Relaxed structures: Zr2TiCo6Sn3

In Zr2TiCo6Sn3, every Ti atom was replaced by Mn, Nb or Hf. Each began in the structure of Zr2TiCo6Sn3, and the atoms and the lattice relaxed within its symmetry.

Zr2TiCo6Sn3 (Immm), spin-polarized, relaxed in r2SCAN+rVV10:
{"group": "Immm", "cell": {"a": 4.364, "b": 6.183, "c": 13.099}, "sites": [["Co", "4h", 0, 0.2611, 0.5], ["Co", "8l", 0, 0.2436, 0.1625], ["Sn", "2d", 0, 0.5, 0], ["Sn", "4j", 0, 0.5, 0.3333], ["Ti", "2a", 0, 0, 0], ["Zr", "4i", 0, 0, 0.334]]}

Zr2MnCo6Sn3 (Immm), spin-polarized, relaxed in PBEsol:
{"group": "Immm", "cell": {"a": 4.329, "b": 6.103, "c": 12.97}, "sites": [["Co", "4h", 0, 0.262, 0.5], ["Co", "8l", 0, 0.2426, 0.1619], ["Mn", "2a", 0, 0, 0], ["Sn", "2d", 0, 0.5, 0], ["Sn", "4j", 0, 0.5, 0.3327], ["Zr", "4i", 0, 0, 0.3348]]}

Zr2MnCo6Sn3 (Immm), spin-polarized, relaxed in r2SCAN+rVV10:
{"group": "Immm", "cell": {"a": 4.352, "b": 6.142, "c": 13.038}, "sites": [["Co", "4h", 0, 0.2594, 0.5], ["Co", "8l", 0, 0.2443, 0.163], ["Mn", "2a", 0, 0, 0], ["Sn", "2d", 0, 0.5, 0], ["Sn", "4j", 0, 0.5, 0.3337], ["Zr", "4i", 0, 0, 0.3344]]}

Zr2MnCo6Sn3 (Immm), spin-polarized, relaxed in HSE06 (doubtful):
{"group": "Immm", "cell": {"a": 4.442, "b": 6.24, "c": 13.363}, "sites": [["Co", "4h", 0, 0.254, 0.5], ["Co", "8l", 0, 0.2482, 0.1651], ["Mn", "2a", 0, 0, 0], ["Sn", "2d", 0, 0.5, 0], ["Sn", "4j", 0, 0.5, 0.3334], ["Zr", "4i", 0, 0, 0.3331]]}

Zr2NbCo6Sn3 (Immm), spin-polarized, relaxed in PBEsol:
{"group": "Immm", "cell": {"a": 4.36, "b": 6.174, "c": 13.082}, "sites": [["Co", "4h", 0, 0.2629, 0.5], ["Co", "8l", 0, 0.2429, 0.1624], ["Nb", "2a", 0, 0, 0], ["Sn", "2d", 0, 0.5, 0], ["Sn", "4j", 0, 0.5, 0.3309], ["Zr", "4i", 0, 0, 0.3343]]}

Zr2NbCo6Sn3 (Immm), spin-polarized, relaxed in r2SCAN+rVV10:
{"group": "Immm", "cell": {"a": 4.388, "b": 6.213, "c": 13.165}, "sites": [["Co", "4h", 0, 0.2614, 0.5], ["Co", "8l", 0, 0.244, 0.163], ["Nb", "2a", 0, 0, 0], ["Sn", "2d", 0, 0.5, 0], ["Sn", "4j", 0, 0.5, 0.3313], ["Zr", "4i", 0, 0, 0.3341]]}

Zr2NbCo6Sn3 (Immm), spin-polarized, relaxed in HSE06:
{"group": "Immm", "cell": {"a": 4.414, "b": 6.253, "c": 13.24}, "sites": [["Co", "4h", 0, 0.2605, 0.5], ["Co", "8l", 0, 0.2446, 0.1633], ["Nb", "2a", 0, 0, 0], ["Sn", "2d", 0, 0.5, 0], ["Sn", "4j", 0, 0.5, 0.3315], ["Zr", "4i", 0, 0, 0.3339]]}

HfZr2Co6Sn3 (Immm), spin-polarized, relaxed in PBEsol:
{"group": "Immm", "cell": {"a": 4.379, "b": 6.194, "c": 13.137}, "sites": [["Co", "4h", 0, 0.2527, 0.5], ["Co", "8l", 0, 0.2486, 0.1658], ["Hf", "2a", 0, 0, 0], ["Sn", "2d", 0, 0.5, 0], ["Sn", "4j", 0, 0.5, 0.333], ["Zr", "4i", 0, 0, 0.3336]]}

HfZr2Co6Sn3 (Immm), spin-polarized, relaxed in r2SCAN+rVV10:
{"group": "Immm", "cell": {"a": 4.402, "b": 6.229, "c": 13.206}, "sites": [["Co", "4h", 0, 0.2527, 0.5], ["Co", "8l", 0, 0.2487, 0.1658], ["Hf", "2a", 0, 0, 0], ["Sn", "2d", 0, 0.5, 0], ["Sn", "4j", 0, 0.5, 0.3333], ["Zr", "4i", 0, 0, 0.3335]]}

HfZr2Co6Sn3 (Immm), spin-polarized, relaxed in HSE06:
{"group": "Immm", "cell": {"a": 4.444, "b": 6.287, "c": 13.337}, "sites": [["Co", "4h", 0, 0.2518, 0.5], ["Co", "8l", 0, 0.2489, 0.166], ["Hf", "2a", 0, 0, 0], ["Sn", "2d", 0, 0.5, 0], ["Sn", "4j", 0, 0.5, 0.3333], ["Zr", "4i", 0, 0, 0.3335]]}
